Crystal record: MgLaAlO4 (I4mm)

MgLaAlO4 was derived from MgLaScO4 (I4mm; itself made from MgLa2O4 by substitution) by replacing Sc by Al.

Structure relaxed by PBEsol in the program VASP. Relaxed separately: the machine-learned potential MACE-MPA-0.

Computing times, on virtual CPUs of a shared server
Method | k-points | One run
PBEsol (VASP) | 7×7×7 | 1.8 min on 1 CPU
MACE-MPA-0 | n/a | under 1 s on 1 CPU
One run is the wall time to compute the 7-atom cell from scratch, at fixed geometry with those k-points, plus any analysis of its bands, orbitals and charges, which differs between methods.

A machine-learned potential finds that this structure, once disturbed, distorts and gains at least 504 meV per atom.

data_MgLaAlO4
_symmetry_space_group_name_H-M 'I4mm'
_symmetry_Int_Tables_number 107
_cell_length_a 3.82
_cell_length_b 3.82
_cell_length_c 11.362
_cell_angle_alpha 90
_cell_angle_beta 90
_cell_angle_gamma 90
loop_
_atom_site_label
_atom_site_fract_x
_atom_site_fract_y
_atom_site_fract_z
O1 0 0.5 0.4825
O2 0 0 0.2126
O3 0 0 0.8203
Mg1 0 0 0.9857
Al1 0 0 0.3722
La1 0 0 0.6443

Mg has 5 O at 1.88 to 1.91 Å.

Property | PBEsol | MACE-MPA-0
Band gap (eV) | 2.37 | n/a
Formation energy (eV/atom) | −2.556 | −2.574
Volume per atom (Å³) | 11.84 | 12.56
Harmonic-mean electron mass (m_e) | 0.350 | n/a
Harmonic-mean hole mass (m_e) | 2.00 | n/a

In PBEsol the gap is indirect; the valence edge is mainly O p; the conduction edge is mainly Al s and O s.

At 0 K, MACE-MPA-0 finds it unstable, with imaginary vibration at the zone centre (down to 263i cm⁻¹).